Relaxed structures: IrCoNiAl3

One point defect at a time was put into IrCoNiAl3: Al vacancy (next to 6 Al, 2 Co, 2 Ir and 4 Ni); Co vacancy. The perfect cell has 24 atoms. Its lattice was held, and the atoms relaxed.

IrCoNiAl3 (Amm2), spin-polarized, relaxed in PBEsol:
{"group": "Amm2", "cell": {"a": 2.893, "b": 4.122, "c": 12.311}, "sites": [["Al", "2b", 0.5, 0, 0.1697], ["Al", "2b", 0.5, 0, 0.4927], ["Al", "2b", 0.5, 0, 0.8381], ["Co", "2a", 0, 0, 0.3335], ["Ir", "2a", 0, 0, 0.6649], ["Ni", "2a", 0, 0, 0.0011]]}

A neutral Al vacancy (next to 6 Al, 2 Co, 2 Ir and 4 Ni) in IrCoNiAl3 (Amm2), 24-atom cell, spin-polarized, relaxed in r2SCAN:
23
Lattice="-5.847 4.1191 0 -5.847 -4.1191 0 2.9235 -2.0596 6.167" pbc="T T T"
Ni -8.762 -0.003 -0.001
Ni -0.009 0.003 -0.001
Ir -5.845 -2.054 2.01
Ir -2.911 -2.055 2.031
Ir -5.859 2.055 2.031
Ir -2.926 2.054 2.01
Al -4.385 -4.119 2.101
Al -7.322 -0.026 2.091
Al -4.385 0 2.082
Al -1.448 0.026 2.091
Al -4.411 -2.09 4.149
Co -5.844 0.011 4.132
Co -2.927 -0.011 4.132
Al -4.359 2.09 4.149
Co -2.925 -4.108 4.154
Al -7.309 -2.06 4.153
Al -1.462 -2.06 4.174
Co 0.002 -0.011 4.154
Al -1.472 -4.118 6.1
Al -4.385 0 6.088
Al -1.452 -0.001 6.1
Ni -2.951 -2.067 6.164
Ni 0.028 -2.053 6.164

A neutral Al vacancy (next to 6 Al, 2 Co, 2 Ir and 4 Ni) in IrCoNiAl3 (Amm2), 24-atom cell, spin-polarized, relaxed in PBEsol:
23
Lattice="-5.7868 4.1223 0 -5.7868 -4.1223 0 2.8934 -2.0611 6.1554" pbc="T T T"
Ni -8.668 -0.01 0.006
Ni -5.819 -0.015 0.003
Ni -2.861 0.015 0.003
Ni -0.013 0.01 0.006
Ir -5.787 -2.056 2.01
Ir -2.883 -2.056 2.026
Ir -5.797 2.056 2.026
Ir -2.893 2.056 2.01
Al -4.34 -4.122 2.102
Al -7.246 -0.024 2.09
Al -4.34 0 2.083
Al -1.434 0.024 2.09
Co -2.886 -4.11 4.134
Co -5.781 0.012 4.118
Co -2.899 -0.012 4.118
Co -0.008 -0.012 4.134
Al -7.233 -2.061 4.153
Al -4.365 -2.102 4.151
Al -1.447 -2.061 4.17
Al -4.315 2.102 4.151
Al -1.462 -4.122 6.078
Al -4.34 0 6.065
Al -1.431 -0.001 6.078

A neutral Co vacancy in IrCoNiAl3 (Amm2), 24-atom cell, spin-polarized, relaxed in r2SCAN:
23
Lattice="-5.847 4.1191 0 -5.847 -4.1191 0 2.9235 -2.0596 6.167" pbc="T T T"
Ni -8.778 0.028 0.046
Ni -2.916 -0.028 0.046
Ni 0 0 0
Ir -5.853 -2.048 1.994
Ir -5.841 2.048 1.994
Ir -2.923 2.06 2.007
Ir -2.923 -2.06 2.061
Al -7.312 0 2.092
Al -4.382 0 2.092
Al -4.421 -4.119 2.161
Al -1.426 0 2.161
Co -2.885 -4.124 4.137
Co -5.847 0 4.12
Co -2.962 0.005 4.137
Al -7.288 -2.087 4.153
Al -4.424 -2.088 4.158
Al -1.423 -2.031 4.158
Al -4.406 2.087 4.153
Al -4.419 -4.122 6.032
Al -1.428 0.003 6.032
Al -1.445 -4.12 6.096
Ni -2.923 -2.06 6.129
Al -4.402 0.001 6.096

A neutral Co vacancy in IrCoNiAl3 (Amm2), 24-atom cell, spin-polarized, relaxed in PBEsol:
23
Lattice="-5.7868 4.1223 0 -5.7868 -4.1223 0 2.8934 -2.0611 6.1554" pbc="T T T"
Ni 0 0 0.002
Ni -8.693 0.028 0.051
Ni -2.881 -0.028 0.051
Ir -5.796 -2.046 1.988
Ir -5.778 2.046 1.988
Ir -2.893 2.061 2.005
Ir -2.893 -2.061 2.054
Al -7.236 0.002 2.09
Al -4.337 -0.002 2.09
Al -4.381 -4.121 2.179
Al -1.406 -0.001 2.179
Co -2.84 -4.122 4.122
Al -7.219 -2.086 4.149
Co -5.787 0 4.115
Co -2.947 0 4.122
Al -4.355 2.086 4.149
Al -4.377 -2.087 4.153
Al -1.41 -2.035 4.153
Al -4.372 -4.125 6.005
Al -1.415 0.003 6.005
Al -1.432 -4.123 6.074
Ni -2.893 -2.061 6.115
Al -4.355 0.001 6.074
